Relaxed structures: Nb5Cu4Si4

In Nb5Cu4Si4, one Cu atom in 12 was replaced by Pd or Ag. All runs used one cell of 39 atoms, in which the atoms and the lattice relaxed.

Pd substituting for Cu in Nb5Cu4Si4 (I4/m), 1 in 12, relaxed in r2SCAN:
39
Lattice="-5.101 -5.102 5.3987 -5.1023 5.1033 -5.3987 -5.101 -5.102 -5.3987" pbc="T T T"
Si -9.61 -2.568 -7.217
Si -7.619 0.601 -7.192
Si -12.709 -4.505 -5.399
Pd -9.377 -4.034 -5.399
Si -5.706 -2.516 -5.399
Nb -11.55 -1.984 -5.399
Nb -8.201 -1.294 -5.399
Cu -6.155 0.835 -5.399
Nb -13.305 -6.423 -3.599
Cu -9.13 -5.968 -3.575
Cu -11.285 -4.272 -3.572
Nb -7.081 -3.784 -3.58
Nb -3.78 -3.104 -3.605
Si -9.61 -2.568 -3.58
Cu -5.933 -1.058 -3.603
Si -7.619 0.601 -3.606
Cu -4.275 1.055 -3.599
Nb -6.414 3.107 -3.6
Nb -8.881 -8.206 -1.794
Cu -11.034 -6.16 -1.796
Si -7.687 -5.696 -1.797
Nb -5.103 -5.098 -1.797
Cu -9.376 -4.047 -1.8
Si -5.695 -2.512 -1.799
Nb -11.515 -1.995 -1.798
Nb -8.204 -1.321 -1.8
Cu -4.029 -0.866 -1.824
Cu -6.184 0.83 -1.827
Nb -1.98 1.318 -1.819
Cu -9.153 -5.927 0
Nb -7.098 -3.775 0
Nb -3.783 -3.098 0
Si -9.601 -2.588 0
Cu -5.949 -1.076 0
Si -2.569 -0.614 0
Nb -10.198 0.001 0
Si -7.687 -5.696 1.797
Nb -5.103 -5.098 1.797
Si -5.695 -2.512 1.799

Pd substituting for Cu in Nb5Cu4Si4 (I4/m), 1 in 12, relaxed in PBEsol:
39
Lattice="-5.0759 -5.0767 5.3703 -5.0773 5.0781 -5.3703 -5.0759 -5.0767 -5.3703" pbc="T T T"
Si -9.561 -2.55 -7.181
Si -7.587 0.6 -7.154
Si -12.651 -4.48 -5.37
Pd -9.328 -4.012 -5.37
Si -5.68 -2.509 -5.37
Nb -11.489 -1.975 -5.37
Nb -8.16 -1.287 -5.37
Cu -6.125 0.831 -5.37
Nb -13.239 -6.389 -3.581
Cu -9.086 -5.937 -3.557
Cu -11.229 -4.249 -3.554
Nb -7.048 -3.768 -3.562
Nb -3.764 -3.088 -3.586
Si -9.561 -2.55 -3.559
Cu -5.905 -1.053 -3.584
Si -7.587 0.6 -3.587
Cu -4.253 1.049 -3.58
Nb -6.381 3.09 -3.582
Nb -8.84 -8.164 -1.785
Cu -10.981 -6.13 -1.786
Si -7.643 -5.67 -1.787
Nb -5.078 -5.073 -1.788
Cu -9.328 -4.027 -1.79
Si -5.669 -2.505 -1.79
Nb -11.457 -1.986 -1.788
Nb -8.163 -1.312 -1.79
Cu -4.01 -0.861 -1.813
Cu -6.153 0.827 -1.817
Nb -1.972 1.309 -1.808
Cu -9.107 -5.9 0
Nb -7.063 -3.759 0
Nb -3.767 -3.082 0
Si -9.552 -2.57 0
Cu -5.918 -1.069 0
Si -2.552 -0.612 0
Nb -10.148 0.001 0
Si -7.643 -5.67 1.787
Nb -5.078 -5.073 1.788
Si -5.669 -2.505 1.79

Pd substituting for Cu in Nb5Cu4Si4 (I4/m), 1 in 12, relaxed in r2SCAN+SOC:
39
Lattice="-5.101 -5.1021 5.399 -5.1021 5.1031 -5.399 -5.101 -5.1021 -5.399" pbc="T T T"
Si -9.61 -2.568 -7.218
Si -7.619 0.6 -7.192
Si -12.709 -4.505 -5.399
Pd -9.377 -4.034 -5.399
Si -5.705 -2.516 -5.399
Nb -11.55 -1.984 -5.399
Nb -8.201 -1.294 -5.399
Cu -6.155 0.834 -5.399
Nb -13.305 -6.423 -3.599
Cu -9.13 -5.967 -3.575
Cu -11.285 -4.272 -3.572
Nb -7.081 -3.784 -3.58
Nb -3.78 -3.103 -3.605
Si -9.61 -2.568 -3.58
Cu -5.932 -1.058 -3.603
Si -7.619 0.6 -3.606
Cu -4.275 1.055 -3.599
Nb -6.414 3.106 -3.601
Nb -8.881 -8.205 -1.794
Cu -11.034 -6.16 -1.796
Si -7.687 -5.696 -1.797
Nb -5.103 -5.098 -1.797
Cu -9.376 -4.047 -1.8
Si -5.695 -2.513 -1.799
Nb -11.515 -1.996 -1.798
Nb -8.204 -1.321 -1.8
Cu -4.029 -0.865 -1.824
Cu -6.184 0.83 -1.827
Nb -1.98 1.318 -1.819
Cu -9.153 -5.927 0
Nb -7.097 -3.775 0
Nb -3.783 -3.098 0
Si -9.601 -2.588 0
Cu -5.948 -1.076 0
Si -2.569 -0.613 0
Nb -10.198 0.001 0
Si -7.687 -5.696 1.797
Nb -5.103 -5.098 1.797
Si -5.695 -2.513 1.799

Pd substituting for Cu in Nb5Cu4Si4 (I4/m), 1 in 12, relaxed in HSE06:
39
Lattice="-5.1037 -5.1023 5.3911 -5.1025 5.1011 -5.3911 -5.1037 -5.1023 -5.3911" pbc="T T T"
Si -9.608 -2.56 -7.201
Si -7.636 0.605 -7.182
Si -12.734 -4.505 -5.391
Pd -9.362 -4.026 -5.391
Si -5.714 -2.533 -5.391
Nb -11.55 -1.985 -5.391
Nb -8.209 -1.291 -5.391
Cu -6.162 0.848 -5.391
Nb -13.317 -6.423 -3.591
Cu -9.133 -5.976 -3.57
Cu -11.292 -4.263 -3.571
Nb -7.079 -3.791 -3.575
Nb -3.786 -3.109 -3.6
Si -9.608 -2.56 -3.581
Cu -5.949 -1.065 -3.599
Si -7.636 0.605 -3.6
Cu -4.262 1.059 -3.595
Nb -6.409 3.111 -3.595
Nb -8.89 -8.212 -1.791
Cu -11.052 -6.167 -1.793
Si -7.674 -5.703 -1.795
Nb -5.105 -5.1 -1.793
Cu -9.366 -4.043 -1.796
Si -5.702 -2.528 -1.795
Nb -11.513 -1.992 -1.796
Nb -8.213 -1.321 -1.8
Cu -4.029 -0.874 -1.821
Cu -6.188 0.839 -1.82
Nb -1.975 1.312 -1.816
Cu -9.153 -5.942 0
Nb -7.094 -3.78 0
Nb -3.79 -3.102 0
Si -9.598 -2.573 0
Cu -5.957 -1.075 0
Si -2.56 -0.615 0
Nb -10.204 -0.003 0
Si -7.674 -5.703 1.795
Nb -5.105 -5.1 1.793
Si -5.702 -2.528 1.795

Ag substituting for Cu in Nb5Cu4Si4 (I4/m), 1 in 12, relaxed in r2SCAN:
39
Lattice="-5.0944 -5.1058 5.4098 -5.109 5.1204 -5.4098 -5.0944 -5.1058 -5.4098" pbc="T T T"
Si -9.608 -2.525 -7.261
Si -7.625 0.612 -7.203
Nb -15.282 -5.087 -5.41
Si -12.693 -4.484 -5.41
Ag -9.411 -4.085 -5.41
Si -5.703 -2.514 -5.41
Nb -11.538 -1.961 -5.41
Nb -8.204 -1.293 -5.41
Cu -6.154 0.843 -5.41
Nb -13.289 -6.404 -3.618
Cu -9.113 -5.988 -3.585
Cu -11.282 -4.25 -3.566
Nb -7.075 -3.784 -3.59
Nb -3.774 -3.106 -3.612
Si -9.608 -2.525 -3.559
Cu -5.932 -1.051 -3.611
Si -7.625 0.612 -3.617
Cu -4.272 1.064 -3.602
Nb -6.42 3.118 -3.604
Nb -8.869 -8.212 -1.798
Cu -11.026 -6.157 -1.799
Si -7.682 -5.697 -1.799
Nb -5.101 -5.091 -1.805
Cu -9.366 -4.041 -1.808
Si -5.698 -2.513 -1.807
Nb -11.514 -1.988 -1.806
Nb -8.195 -1.299 -1.792
Cu -4.019 -0.882 -1.825
Cu -6.188 0.856 -1.844
Nb -1.98 1.321 -1.82
Cu -9.145 -5.927 0
Nb -7.097 -3.776 0
Nb -3.781 -3.108 0
Si -9.595 -2.579 0
Cu -5.97 -1.093 0
Si -2.533 -0.647 0
Si -7.682 -5.697 1.799
Nb -5.101 -5.091 1.805
Si -5.698 -2.513 1.807

Ag substituting for Cu in Nb5Cu4Si4 (I4/m), 1 in 12, relaxed in PBEsol:
39
Lattice="-5.0698 -5.0803 5.3799 -5.0836 5.0941 -5.3799 -5.0698 -5.0803 -5.3799" pbc="T T T"
Si -9.559 -2.51 -7.221
Si -7.593 0.61 -7.163
Nb -15.209 -5.063 -5.38
Si -12.638 -4.46 -5.38
Ag -9.359 -4.059 -5.38
Si -5.677 -2.508 -5.38
Nb -11.478 -1.954 -5.38
Nb -8.163 -1.286 -5.38
Cu -6.124 0.838 -5.38
Nb -13.224 -6.371 -3.598
Cu -9.07 -5.956 -3.565
Nb -7.042 -3.769 -3.57
Nb -3.759 -3.09 -3.591
Cu -5.904 -1.046 -3.59
Si -7.593 0.61 -3.597
Cu -4.25 1.058 -3.583
Nb -6.387 3.1 -3.584
Cu -11.226 -4.23 -3.547
Si -9.559 -2.51 -3.539
Nb -8.829 -8.17 -1.789
Cu -10.974 -6.126 -1.789
Si -7.638 -5.672 -1.789
Nb -5.076 -5.066 -1.795
Cu -9.32 -4.023 -1.797
Si -5.672 -2.506 -1.797
Nb -11.456 -1.98 -1.796
Nb -8.154 -1.291 -1.782
Cu -4 -0.876 -1.815
Cu -6.156 0.85 -1.832
Nb -1.972 1.312 -1.81
Cu -9.1 -5.9 0
Nb -7.063 -3.759 0
Nb -3.765 -3.091 0
Si -9.546 -2.561 0
Cu -5.939 -1.084 0
Si -2.518 -0.643 0
Si -7.638 -5.672 1.789
Nb -5.076 -5.066 1.795
Si -5.672 -2.506 1.797

Ag substituting for Cu in Nb5Cu4Si4 (I4/m), 1 in 12, relaxed in r2SCAN+SOC:
39
Lattice="-5.0945 -5.1056 5.4097 -5.1092 5.1202 -5.4097 -5.0945 -5.1056 -5.4097" pbc="T T T"
Si -9.609 -2.525 -7.261
Si -7.625 0.612 -7.202
Nb -15.283 -5.087 -5.41
Si -12.695 -4.484 -5.41
Ag -9.411 -4.085 -5.41
Si -5.702 -2.515 -5.41
Nb -11.539 -1.961 -5.41
Nb -8.205 -1.294 -5.41
Cu -6.154 0.842 -5.41
Nb -13.29 -6.405 -3.618
Cu -9.113 -5.987 -3.584
Cu -11.283 -4.25 -3.566
Nb -7.075 -3.784 -3.59
Nb -3.774 -3.106 -3.611
Si -9.609 -2.525 -3.559
Cu -5.932 -1.051 -3.61
Si -7.625 0.612 -3.617
Cu -4.272 1.064 -3.602
Nb -6.42 3.118 -3.603
Nb -8.869 -8.212 -1.798
Cu -11.026 -6.157 -1.799
Si -7.681 -5.697 -1.799
Nb -5.101 -5.091 -1.805
Cu -9.367 -4.041 -1.808
Si -5.698 -2.513 -1.807
Nb -11.515 -1.988 -1.806
Nb -8.195 -1.299 -1.792
Cu -4.018 -0.881 -1.825
Cu -6.188 0.855 -1.844
Nb -1.98 1.322 -1.82
Cu -9.145 -5.927 0
Nb -7.097 -3.775 0
Nb -3.781 -3.107 0
Si -9.595 -2.579 0
Cu -5.97 -1.093 0
Si -2.533 -0.646 0
Si -7.681 -5.697 1.799
Nb -5.101 -5.091 1.805
Si -5.698 -2.513 1.807

Ag substituting for Cu in Nb5Cu4Si4 (I4/m), 1 in 12, relaxed in HSE06:
39
Lattice="-5.0948 -5.1048 5.4071 -5.1081 5.1181 -5.4071 -5.0948 -5.1048 -5.4071" pbc="T T T"
Si -9.602 -2.513 -7.254
Si -7.639 0.618 -7.2
Nb -15.284 -5.088 -5.407
Si -12.712 -4.479 -5.407
Ag -9.398 -4.079 -5.407
Si -5.709 -2.531 -5.407
Nb -11.532 -1.959 -5.407
Nb -8.211 -1.289 -5.407
Cu -6.159 0.856 -5.407
Nb -13.296 -6.4 -3.615
Cu -9.111 -5.995 -3.583
Cu -11.286 -4.24 -3.567
Nb -7.069 -3.79 -3.589
Nb -3.78 -3.112 -3.609
Si -9.602 -2.513 -3.56
Cu -5.946 -1.057 -3.609
Si -7.639 0.618 -3.614
Cu -4.258 1.069 -3.601
Nb -6.413 3.122 -3.601
Nb -8.875 -8.217 -1.798
Cu -11.04 -6.162 -1.798
Si -7.666 -5.704 -1.799
Nb -5.101 -5.091 -1.804
Cu -9.353 -4.036 -1.806
Si -5.704 -2.527 -1.805
Nb -11.508 -1.983 -1.806
Nb -8.201 -1.295 -1.792
Cu -4.016 -0.89 -1.824
Cu -6.191 0.865 -1.84
Nb -1.974 1.314 -1.818
Cu -9.14 -5.94 0
Nb -7.09 -3.779 0
Nb -3.786 -3.113 0
Si -9.588 -2.562 0
Cu -5.976 -1.091 0
Si -2.522 -0.651 0
Si -7.666 -5.704 1.799
Nb -5.101 -5.091 1.804
Si -5.704 -2.527 1.805
